Relaxed structures: MnSeTe

A second layer was laid on a sheet of MnSeTe, in different stackings. The atoms and the in-plane lattice relaxed, and the threefold axis kept the layers from sliding.

A sheet of MnSeTe, spin-polarized, relaxed in r2SCAN+rVV10 (our DFT code):
3
Lattice="3.6576 0 0 -1.8288 3.1676 0 0 0 15.9372" pbc="T T F"
Se 1.829 1.056 6.479
Mn 0 0 7.796
Te 0 2.112 9.459

A sheet of MnSeTe, spin-polarized, relaxed in rVV10 (VASP):
3
Lattice="3.6561 0 0 -1.8281 3.1663 0 0 0 15.9372" pbc="T T F"
Se 1.828 1.055 6.454
Mn 0 0 7.797
Te 0 2.111 9.483

A sheet of MnSeTe, two layers, parallel, Se over Mn, spin-polarized, relaxed in r2SCAN+rVV10 (our DFT code):
6
Lattice="3.6614 0 0 -1.8307 3.1709 0 0 0 22.0582" pbc="T T F"
Se 1.831 1.057 6.469
Mn 0 0 7.785
Te 0 2.114 9.455
Se 0 0 12.597
Mn 0 2.114 13.921
Te 1.831 1.057 15.604

A sheet of MnSeTe, two layers, parallel, Se over Mn, spin-polarized, relaxed in rVV10 (VASP):
6
Lattice="3.6701 0 0 -1.835 3.1784 0 0 0 22.0582" pbc="T T F"
Se 1.835 1.059 6.386
Mn 0 0 7.724
Te 0 2.119 9.416
Se 0 0 12.644
Mn 0 2.119 13.983
Te 1.835 1.059 15.679

A sheet of MnSeTe, two layers, parallel, Se over Se, spin-polarized, relaxed in r2SCAN+rVV10 (our DFT code):
6
Lattice="3.6942 0 0 -1.8471 3.1993 0 0 0 22.0582" pbc="T T F"
Se 1.847 1.066 6.606
Mn 0 0 7.906
Te 0 2.133 9.54
Se 1.847 1.066 12.503
Mn 0 0 13.807
Te 0 2.133 15.469

A sheet of MnSeTe, two layers, parallel, Se over Se, spin-polarized, relaxed in rVV10 (VASP):
6
Lattice="3.6962 0 0 -1.8481 3.201 0 0 0 22.0582" pbc="T T F"
Se 1.848 1.067 6.509
Mn 0 0 7.837
Te 0 2.134 9.503
Se 1.848 1.067 12.551
Mn 0 0 13.871
Te 0 2.134 15.56

A sheet of MnSeTe, two layers, parallel, Se over Te, spin-polarized, relaxed in r2SCAN+rVV10 (our DFT code):
6
Lattice="3.6537 0 0 -1.8268 3.1642 0 0 0 22.7582" pbc="T T F"
Se 1.827 1.055 6.494
Mn 0 0 7.814
Te 0 2.109 9.489
Se 0 2.109 13.271
Mn 1.827 1.055 14.594
Te 0 0 16.27

A sheet of MnSeTe, two layers, parallel, Se over Te, spin-polarized, relaxed in rVV10 (VASP):
6
Lattice="3.6659 0 0 -1.8329 3.1748 0 0 0 22.7582" pbc="T T F"
Se 1.833 1.058 6.497
Mn 0 0 7.836
Te 0 2.117 9.526
Se 0 2.117 13.236
Mn 1.833 1.058 14.574
Te 0 0 16.262

A sheet of MnSeTe, two layers, turned 180°, Se over Se, spin-polarized, relaxed in r2SCAN+rVV10 (our DFT code):
6
Lattice="3.6926 0 0 -1.8463 3.1979 0 0 0 22.0582" pbc="T T F"
Se 1.846 1.066 6.577
Mn 0 0 7.876
Te 0 2.132 9.506
Se 1.846 1.066 12.529
Mn 0 2.132 13.841
Te 0 0 15.501

A sheet of MnSeTe, two layers, turned 180°, Se over Se, spin-polarized, relaxed in rVV10 (VASP):
6
Lattice="3.6825 0 0 -1.8413 3.1892 0 0 0 22.0582" pbc="T T F"
Se 1.841 1.063 6.437
Mn 0 0 7.769
Te 0 2.126 9.444
Se 1.841 1.063 12.608
Mn 0 2.126 13.944
Te 0 0 15.629
